Crystal record: Cd4BeSe2Te3 (Imm2)

Cd4BeSe2Te3 was modelled from Cd4ZnSe2Te3 (Imm2; itself made from CdTe by substitution) by replacing Zn by Be.

We optimised the atoms and lattice with plane-wave PBEsol in VASP, keeping the symmetry. We then ran r2SCAN (VASP) on the result. For comparison we relaxed it with the machine-learned potential PET-OMAD-S.

Computing times, on virtual CPUs of a shared server
Method | k-points | One run
PBEsol (VASP) | 5×5×5 | 3.4 min on 1 CPU
r2SCAN (VASP) | 5×5×5 | 23 min on 2 CPUs
PET-OMAD-S | n/a | under 1 s on 1 CPU
One run is the wall time to compute the 10-atom cell from scratch, at fixed geometry with those k-points, plus any analysis of its bands, orbitals and charges, which differs between methods.

Spin-orbit coupling is left out of the properties listed below, though the crystal holds Te.

The crystal is orthorhombic, Imm2 (No. 44), with a = 4.329 Å, b = 4.329 Å, c = 31.178 Å. Its sites are Be 2a (0, 0, 0.1971); Se 2b (1/2, 0, 0.0515), 2b (1/2, 0, 0.4544); Cd 2a (0, 0, 0.0030), 2a (0, 0, 0.4057), 2a (0, 0, 0.7941), 2a (0, 0, 0.6002); Te 2b (0, 1/2, 0.3498), 2b (1/2, 0, 0.2376), 2b (0, 1/2, 0.1566). Be has 4 Te at 2.51 Å.

Band gap (eV): PBEsol gives 0.66, r2SCAN gives 1.20
Formation energy (eV/atom): PBEsol gives −0.410, PET-OMAD-S gives −0.417
Volume per atom (Å³): PBEsol gives 29.21, PET-OMAD-S gives 29.16
Bulk modulus (GPa): PET-OMAD-S gives 47
Harmonic-mean electron mass (m_e): PBEsol gives 0.083
Harmonic-mean hole mass (m_e): PBEsol gives 0.18

In PBEsol the gap is direct; the valence edge is mainly Te p.

At 0 K, PET-OMAD-S finds no imaginary vibration in a supercell of 40 atoms.